Relaxed structures: LiZrNO

In LiZrNO, every Zr atom was replaced by Ti or Hf. Each began in the structure of LiZrNO, and the atoms and the lattice relaxed within its symmetry.

LiZrNO (P-6m2), relaxed in PBEsol (Quantum ESPRESSO):
{"group": "P-6m2", "cell": {"a": 3.634, "c": 4.213}, "sites": [["Li", "1a", 0, 0, 0], ["N", "1b", 0, 0, 0.5], ["O", "1c", "1/3", "2/3", 0], ["Zr", "1d", "1/3", "2/3", 0.5]]}

LiTiNO (P-6m2), held on the lattice of LiZrNO, relaxed in r2SCAN (VASP):
{"group": "P-6m2", "cell": {"a": 3.649, "c": 4.231}, "sites": [["Li", "1a", 0, 0, 0], ["N", "1b", 0, 0, 0.5], ["O", "1c", "1/3", "2/3", 0], ["Ti", "1d", "1/3", "2/3", 0.5]]}

LiTiNO (P-6m2), held on the lattice of LiZrNO, relaxed in PBEsol (Quantum ESPRESSO):
{"group": "P-6m2", "cell": {"a": 3.634, "c": 4.213}, "sites": [["Li", "1a", 0, 0, 0], ["N", "1b", 0, 0, 0.5], ["O", "1c", "1/3", "2/3", 0], ["Ti", "1d", "1/3", "2/3", 0.5]]}

LiTiNO (P-6m2), held on the lattice of LiZrNO, relaxed in LDA (GPAW):
{"group": "P-6m2", "cell": {"a": 3.598, "c": 4.173}, "sites": [["Li", "1a", 0, 0, 0], ["N", "1b", 0, 0, 0.5], ["O", "1c", "1/3", "2/3", 0], ["Ti", "1d", "1/3", "2/3", 0.5]]}
